Relaxed structures: Pt3Cu2Hg3

Biaxial strain was applied to Pt3Cu2Hg3 in the (001) plane. Positive strain is tensile. The atoms and the rest of the lattice relaxed, so that the only stress is the imposed one.

Pt3Cu2Hg3 (P4mm), -1% biaxial strain in the (001) plane, relaxed in PBEsol (VASP):
{"group": "P4mm", "cell": {"a": 4.018, "c": 8.002}, "sites": [["Cu", "1a", 0, 0, 0.5251], ["Cu", "1a", 0, 0, 0.9619], ["Hg", "1b", 0.5, 0.5, 0.9876], ["Hg", "2c", 0, 0.5, 0.265], ["Pt", "1b", 0.5, 0.5, 0.5119], ["Pt", "2c", 0, 0.5, 0.7418]]}

Pt3Cu2Hg3 (P4mm), -0.5% biaxial strain in the (001) plane, relaxed in PBEsol (VASP):
{"group": "P4mm", "cell": {"a": 4.038, "c": 7.938}, "sites": [["Cu", "1a", 0, 0, 0.5252], ["Cu", "1a", 0, 0, 0.962], ["Hg", "1b", 0.5, 0.5, 0.9875], ["Hg", "2c", 0, 0.5, 0.265], ["Pt", "1b", 0.5, 0.5, 0.5119], ["Pt", "2c", 0, 0.5, 0.7418]]}

Pt3Cu2Hg3 (P4mm), +0.5% biaxial strain in the (001) plane, relaxed in PBEsol (VASP):
{"group": "P4mm", "cell": {"a": 4.079, "c": 7.816}, "sites": [["Cu", "1a", 0, 0, 0.5256], ["Cu", "1a", 0, 0, 0.9622], ["Hg", "1b", 0.5, 0.5, 0.9872], ["Hg", "2c", 0, 0.5, 0.265], ["Pt", "1b", 0.5, 0.5, 0.5118], ["Pt", "2c", 0, 0.5, 0.7416]]}

Pt3Cu2Hg3 (P4mm), +1% biaxial strain in the (001) plane, relaxed in PBEsol (VASP):
{"group": "P4mm", "cell": {"a": 4.099, "c": 7.758}, "sites": [["Cu", "1a", 0, 0, 0.5259], ["Cu", "1a", 0, 0, 0.9622], ["Hg", "1b", 0.5, 0.5, 0.9871], ["Hg", "2c", 0, 0.5, 0.265], ["Pt", "1b", 0.5, 0.5, 0.5118], ["Pt", "2c", 0, 0.5, 0.7415]]}

Pt3Cu2Hg3 (P4mm), +1% biaxial strain in the (001) plane, other dimensions held, relaxed in PBEsol (VASP):
{"group": "P4mm", "cell": {"a": 4.099, "c": 7.876}, "sites": [["Cu", "1a", 0, 0, 0.5275], ["Cu", "1a", 0, 0, 0.9582], ["Hg", "1b", 0.5, 0.5, 0.9864], ["Hg", "2c", 0, 0.5, 0.2666], ["Pt", "1b", 0.5, 0.5, 0.5126], ["Pt", "2c", 0, 0.5, 0.741]]}
